Computed properties of Ir3TeSe5 (Cm)

This crystal was built from IrTe2 (C2/m) by replacing 83.3% of the Te by Se in an ordered pattern.

Method
VASP relaxed the cell in r2SCAN, with PBE PAW potentials (Se, Te, Ir), a 450 eV cutoff, Gaussian smearing of 0.1 eV. A copy was also relaxed with PBE (VASP) and the machine-learned potential PET-OMat-S.

Computing times, on virtual CPUs of a shared server
Method | k-points | One run
r2SCAN (VASP) | 8×6×8 | 3 min on 4 CPUs
PBE (VASP) | 8×6×8 | 3.1 min on 2 CPUs
PET-OMat-S | n/a | under 1 s on 1 CPU
One run is the wall time to compute the 9-atom cell from scratch, at fixed geometry with those k-points, plus any analysis of its bands, orbitals and charges, which differs between methods.

The density of states is a broadened average over interpolated bands, and can be 20% or more from the value at the Fermi level itself.

Structure
The crystal is monoclinic, Cm (No. 8), with a = 18.842 Å, b = 3.809 Å, c = 5.134 Å, β = 91.4°. Its sites are Se 2a (0.1233, 0, 0.706), 2a (0.8775, 0, 0.294), 2a (0.2178, 0, 0.236), 2a (0.5458, 0, 0.211), 2a (0.7790, 0, 0.772); Te 2a (0.4565, 0, 0.785); Ir 2a (0.0022, 0, 0.492), 2a (0.6604, 0, 0.990), 2a (0.3375, 0, 0.015).

Properties
Formation energy (eV/atom): r2SCAN gives −0.394, PBE gives −0.313, PET-OMat-S gives −0.296
Volume per atom (Å³): r2SCAN gives 20.46, PBE gives 20.86, PET-OMat-S gives 20.88
Bulk modulus (GPa): PET-OMat-S gives 90
Density of states within 0.4 eV of E_F (states/eV per atom): r2SCAN gives 0.21, PBE gives 0.24

It has no band gap in r2SCAN, and the states at the Fermi level are mainly Ir d and Se p.

Stability
At 0 K, PET-OMat-S finds no imaginary vibration in a supercell of 72 atoms. Its r2SCAN energy of mixing from IrTe2 and IrSe2 in the C2/m structure is −4 meV/atom.